Trigonal Li2MnTa3O8 from first principles

This crystal was modelled from Li2MnNb3O8 (R3m) by replacing Nb by Ta.

How was it computed?
The geometry is from PBEsol (VASP, 520 eV cutoff) under symmetry constraints. Values from the machine-learned potential MACE-MPA-0 follow a separate relaxation.

Computing times, on virtual CPUs of a shared server
Method | k-points | One run
PBEsol (VASP) | 6×6×6 | 3 min on 4 CPUs
r2SCAN (VASP) | 6×6×6 | 5.3 min on 6 CPUs
HSE06 (VASP) | 3×3×3 | 8.8 min on 16 CPUs
MACE-MPA-0 | n/a | under 1 s on 1 CPU
One run is the wall time to compute the 14-atom cell from scratch, at fixed geometry with those k-points, plus any analysis of its bands, orbitals and charges, which differs between methods.

The density of states is a broadened average over interpolated bands, and can be 20% or more from the value at the Fermi level itself. The formation energy's elemental references include antiferromagnetic fcc Mn. The spins were started parallel, and another order may lie lower.

Where are the atoms?
The crystal is trigonal (R3m). Its primitive cell in extended XYZ format, in Å:
14
Lattice="2.9719 1.7158 5.1729 -2.9719 1.7158 5.1729 0 -3.4316 5.1729" pbc="T T T"
Li 0 0 1.932
Li 0 0 7.727
O 0 0 3.972
O -1.408 0.813 6.324
O 1.408 0.813 6.324
O 0 -1.626 6.324
O 0 1.61 9.16
O -1.395 -0.805 9.16
O 1.395 -0.805 9.16
O 0 0 11.631
Mn 0 0 13.592
Ta 0 -1.71 10.361
Ta 1.481 0.855 10.361
Ta -1.481 0.855 10.361

What does the calculation predict?
Property | Method and value
Formation energy (eV/atom) | PBEsol gives −2.365
Spin moment per atom (μB) | PBEsol gives 0.31
Volume per atom (Å³) | PBEsol gives 11.30, MACE-MPA-0 gives 11.98
Bulk modulus (GPa) | MACE-MPA-0 gives 92
Density of states within 0.4 eV of E_F (states/eV per atom) | PBEsol gives 0.29

It has no band gap in PBEsol, and the states at the Fermi level are mainly Ta d and O p.

What is known of its stability?
At 0 K, MACE-MPA-0 finds no imaginary vibration at the zone centre.